Trigonal Ga4AlSbAs4 from first principles

Ga4AlSbAs4 was derived from Ga4AlPAs4 (R3m; itself made from GaAs by substitution) by replacing P by Sb.

The geometry is from PBEsol (VASP, 520 eV cutoff) under symmetry constraints. Values from the machine-learned potential SevenNet-0 follow a separate relaxation.

Computing times, on virtual CPUs of a shared server
Method | k-points | One run
PBEsol (VASP) | 8×8×8 | 2.6 min on 4 CPUs
r2SCAN (VASP) | 8×8×8 | 9.9 min on 6 CPUs
SevenNet-0 | n/a | under 1 s on 1 CPU
One run is the wall time to compute the 10-atom cell from scratch, at fixed geometry with those k-points, plus any analysis of its bands, orbitals and charges, which differs between methods.

{"space_group": "R3m (No. 160, hexagonal axes)", "abc_angstrom": [4.074, 4.074, 49.913], "angles": [90, 90, 120], "sites": [["Al", "3a", 0, 0, 0.3999], ["Sb", "3a", 0, 0, 0.2498], ["Ga", "3a", 0, 0, 0.0015], ["Ga", "3a", 0, 0, 0.7985], ["Ga", "3a", 0, 0, 0.1969], ["Ga", "3a", 0, 0, 0.6034], ["As", "3a", 0, 0, 0.0508], ["As", "3a", 0, 0, 0.4493], ["As", "3a", 0, 0, 0.8477], ["As", "3a", 0, 0, 0.6523]]}

Al has 4 As at 2.46 to 2.48 Å.

Property | PBEsol | SevenNet-0
Formation energy (eV/atom) | −0.277 | −0.324
Volume per atom (Å³) | 23.91 | 24.83
Bulk modulus (GPa) | n/a | 53

It has no band gap in PBEsol.

At 0 K, SevenNet-0 finds no imaginary vibration in a supercell of 40 atoms.